Triclinic Pt7Ni4 from first principles

The starting structure is a calculated one from the Alexandria database (agm003208314).

We optimised the atoms and lattice with plane-wave PBEsol in VASP, keeping the symmetry. We then ran r2SCAN (VASP) on the result. For comparison we relaxed it with the machine-learned potential PET-OMat-S.

Computing times, on virtual CPUs of a shared Intel Xeon server
Method | k-points | One run
PBEsol (VASP) | 7×7×4 | not given
r2SCAN (VASP) | 7×7×4 | not given
OFR2 (VASP) | 7×7×4 | not given
PET-OMat-S | n/a | under 1 s on 1 CPU
PBEsol+DMFT (w2dynamics) | 8×8×6 | 14 min on 16 CPUs
One run is the wall time to compute the 11-atom cell from scratch, at fixed geometry with those k-points, plus any analysis of its bands, orbitals and charges, which differs between methods. DMFT's k-points and times are for primitive cells, which can have fewer atoms, and one run covers its bands and all the iterations of its loop.

The density of states is a broadened average over interpolated bands, and can be 20% or more from the value at the Fermi level itself. Bulk Pt7Ni4 was computed with parallel spins. At its relaxed geometry under PBEsol, one antiparallel start ends about 30 meV per magnetic atom higher, and no other order was tried. The k-mesh alone can make changes of about 3% in the density of states, so its trend here is hardly resolved.

data_Pt7Ni4
_symmetry_space_group_name_H-M 'P-1'
_symmetry_Int_Tables_number 2
_cell_length_a 4.601
_cell_length_b 4.661
_cell_length_c 7.07
_cell_angle_alpha 96.26
_cell_angle_beta 90.25
_cell_angle_gamma 99.06
loop_
_atom_site_label
_atom_site_fract_x
_atom_site_fract_y
_atom_site_fract_z
Ni1 0.0921 0.5442 0.1823
Ni2 0.1819 0.0937 0.3639
Pt1 0 0 0
Pt2 0.2649 0.6412 0.5404
Pt3 0.3559 0.1798 0.7223
Pt4 0.5472 0.2784 0.0938

At 0 K, PET-OMat-S finds no imaginary vibration in a supercell of 44 atoms.

Property | PBEsol | PET-OMat-S | r2SCAN
Formation energy (eV/atom) | −0.047 | −0.062 | n/a
Spin moment per atom (μB) | 0.42 | n/a | 0.55
Volume per atom (Å³) | 13.53 | 14.04 | n/a
Bulk modulus (GPa) | n/a | 219 | n/a
Density of states within 0.4 eV of E_F (states/eV per atom) | 1.49 | n/a | 1.04

It has no band gap in PBEsol, and the states at the Fermi level are mainly Pt d and Ni d. Dynamical mean-field theory (PBEsol+DMFT in w2dynamics; U = 8.5 eV and J = 0.93 eV on Ni d) describes the paramagnet at 600 K. Such results depend on U and J. The paramagnet is a Fermi liquid. It has a mass enhancement of 1.6 and no large unscreened d moment.